Relaxed structures: BaAuAgGe2

In BaAuAgGe2, a fraction x of the Ge atoms was replaced by Sn. Every composition used one cell of 10 atoms with 4 of these sites, and the atoms and the lattice relaxed.

BaAuAgGe2 (F222), relaxed in PBEsol (our DFT code):
{"group": "F222", "cell": {"a": 6.457, "b": 6.46, "c": 10.586}, "sites": [["Ag", "4c", 0.25, 0.25, 0.25], ["Au", "4d", 0.25, 0.25, 0.75], ["Ba", "4a", 0, 0, 0], ["Ge", "8g", 0, 0, 0.3785]]}

BaAuAgGe2 (F222), relaxed in optPBE-vdW (VASP):
{"group": "F222", "cell": {"a": 6.641, "b": 6.654, "c": 10.761}, "sites": [["Ag", "4c", 0.25, 0.25, 0.25], ["Au", "4d", 0.25, 0.25, 0.75], ["Ba", "4a", 0, 0, 0], ["Ge", "8g", 0, 0, 0.3791]]}

BaAuAgGe2 (F222), relaxed in r2SCAN (our DFT code):
{"group": "F222", "cell": {"a": 6.543, "b": 6.553, "c": 10.656}, "sites": [["Ag", "4c", 0.25, 0.25, 0.25], ["Au", "4d", 0.25, 0.25, 0.75], ["Ba", "4a", 0, 0, 0], ["Ge", "8g", 0, 0, 0.3796]]}

BaAuAgGe2 (F222), relaxed in HSE06 (our DFT code):
{"group": "F222", "cell": {"a": 6.544, "b": 6.547, "c": 10.672}, "sites": [["Ag", "4c", 0.25, 0.25, 0.25], ["Au", "4d", 0.25, 0.25, 0.75], ["Ba", "4a", 0, 0, 0], ["Ge", "8g", 0, 0, 0.3807]]}

BaAuAgGe2 (F222), relaxed in HISS+SOC (our DFT code):
{"group": "F222", "cell": {"a": 6.515, "b": 6.524, "c": 10.623}, "sites": [["Ag", "4c", 0.25, 0.25, 0.25], ["Au", "4d", 0.25, 0.25, 0.75], ["Ba", "4a", 0, 0, 0], ["Ge", "8g", 0, 0, 0.3811]]}

Ba2Au2Ag2SnGe3 (C2), relaxed in r2SCAN (our DFT code):
{"group": "C2", "cell": {"a": 6.651, "b": 10.787, "c": 6.639, "beta": 90.19}, "sites": [["Ag", "4c", 0.2272, 0.7471, 0.7327], ["Au", "4c", 0.2247, 0.747, 0.2674], ["Ba", "2a", 0, 0.0079, 0], ["Ba", "2b", 0, 0.4924, 0.5], ["Ge", "2a", 0, 0.6238, 0], ["Ge", "2b", 0, 0.1291, 0.5], ["Ge", "2b", 0, 0.8935, 0.5], ["Sn", "2a", 0, 0.3649, 0]]}

Ba2Au2Ag2SnGe3 (C2), relaxed in HISS+SOC (our DFT code):
{"group": "C2", "cell": {"a": 6.63, "b": 10.744, "c": 6.616, "beta": 90.26}, "sites": [["Ag", "4c", 0.2274, 0.7472, 0.7325], ["Au", "4c", 0.2252, 0.747, 0.2674], ["Ba", "2a", 0, 0.0077, 0], ["Ba", "2b", 0, 0.4927, 0.5], ["Ge", "2a", 0, 0.6231, 0], ["Ge", "2b", 0, 0.1276, 0.5], ["Ge", "2b", 0, 0.894, 0.5], ["Sn", "2a", 0, 0.3665, 0]]}

BaAuAgSnGe (C2), relaxed in optPBE-vdW (VASP):
{"group": "C2", "cell": {"a": 6.791, "b": 11.152, "c": 4.803, "beta": 134.9}, "sites": [["Ag", "2b", 0, 0.7562, 0.5], ["Au", "2b", 0, 0.2571, 0.5], ["Ba", "2a", 0, 0.9967, 0], ["Ge", "2a", 0, 0.37, 0], ["Sn", "2a", 0, 0.62, 0]]}

BaAuAgSnGe (C2), relaxed in r2SCAN (our DFT code):
{"group": "C2", "cell": {"a": 6.687, "b": 11.069, "c": 4.725, "beta": 134.85}, "sites": [["Ag", "2b", 0, 0.7562, 0.5], ["Au", "2b", 0, 0.2566, 0.5], ["Ba", "2a", 0, 0.9962, 0], ["Ge", "2a", 0, 0.3707, 0], ["Sn", "2a", 0, 0.6203, 0]]}

BaAuAgSnGe (C2), relaxed in HSE06 (our DFT code):
{"group": "C2", "cell": {"a": 6.684, "b": 11.082, "c": 4.722, "beta": 134.81}, "sites": [["Ag", "2b", 0, 0.7563, 0.5], ["Au", "2b", 0, 0.2566, 0.5], ["Ba", "2a", 0, 0.9963, 0], ["Ge", "2a", 0, 0.3716, 0], ["Sn", "2a", 0, 0.6193, 0]]}

BaAuAgSnGe (C2), relaxed in HISS+SOC (our DFT code):
{"group": "C2", "cell": {"a": 6.659, "b": 11.031, "c": 4.7, "beta": 134.8}, "sites": [["Ag", "2b", 0, 0.7563, 0.5], ["Au", "2b", 0, 0.2566, 0.5], ["Ba", "2a", 0, 0.9962, 0], ["Ge", "2a", 0, 0.372, 0], ["Sn", "2a", 0, 0.619, 0]]}

Ba2Au2Ag2Sn3Ge (C2), relaxed in r2SCAN (our DFT code):
{"group": "C2", "cell": {"a": 6.808, "b": 11.162, "c": 6.786, "beta": 90.07}, "sites": [["Ag", "4c", 0.2231, 0.7531, 0.732], ["Au", "4c", 0.2202, 0.7536, 0.2703], ["Ba", "2a", 0, 0.0018, 0], ["Ba", "2b", 0, 0.4908, 0.5], ["Ge", "2b", 0, 0.8881, 0.5], ["Sn", "2a", 0, 0.354, 0], ["Sn", "2a", 0, 0.6198, 0], ["Sn", "2b", 0, 0.132, 0.5]]}

Ba2Au2Ag2Sn3Ge (C2), relaxed in HISS+SOC (our DFT code):
{"group": "C2", "cell": {"a": 6.793, "b": 11.098, "c": 6.764, "beta": 90.04}, "sites": [["Ag", "4c", 0.2233, 0.7532, 0.7313], ["Au", "4c", 0.2211, 0.7534, 0.2708], ["Ba", "2a", 0, 0.0018, 0], ["Ba", "2b", 0, 0.4909, 0.5], ["Ge", "2b", 0, 0.8882, 0.5], ["Sn", "2a", 0, 0.3554, 0], ["Sn", "2a", 0, 0.6199, 0], ["Sn", "2b", 0, 0.1305, 0.5]]}

BaAuAgSn2 (F222), relaxed in PBEsol (our DFT code):
{"group": "F222", "cell": {"a": 6.761, "b": 6.793, "c": 11.28}, "sites": [["Ag", "4d", 0.25, 0.25, 0.75], ["Au", "4c", 0.25, 0.25, 0.25], ["Ba", "4a", 0, 0, 0], ["Sn", "8g", 0, 0, 0.3721]]}

BaAuAgSn2 (F222), relaxed in optPBE-vdW (VASP):
{"group": "F222", "cell": {"a": 6.953, "b": 6.972, "c": 11.49}, "sites": [["Ag", "4d", 0.25, 0.25, 0.75], ["Au", "4c", 0.25, 0.25, 0.25], ["Ba", "4a", 0, 0, 0], ["Sn", "8g", 0, 0, 0.3721]]}

BaAuAgSn2 (F222), relaxed in r2SCAN (our DFT code):
{"group": "F222", "cell": {"a": 6.849, "b": 6.876, "c": 11.389}, "sites": [["Ag", "4d", 0.25, 0.25, 0.75], ["Au", "4c", 0.25, 0.25, 0.25], ["Ba", "4a", 0, 0, 0], ["Sn", "8g", 0, 0, 0.3721]]}

BaAuAgSn2 (F222), relaxed in HSE06 (our DFT code):
{"group": "F222", "cell": {"a": 6.846, "b": 6.877, "c": 11.402}, "sites": [["Ag", "4d", 0.25, 0.25, 0.75], ["Au", "4c", 0.25, 0.25, 0.25], ["Ba", "4a", 0, 0, 0], ["Sn", "8g", 0, 0, 0.373]]}

BaAuAgSn2 (F222), relaxed in HISS+SOC (our DFT code):
{"group": "F222", "cell": {"a": 6.817, "b": 6.848, "c": 11.35}, "sites": [["Ag", "4d", 0.25, 0.25, 0.75], ["Au", "4c", 0.25, 0.25, 0.25], ["Ba", "4a", 0, 0, 0], ["Sn", "8g", 0, 0, 0.3732]]}
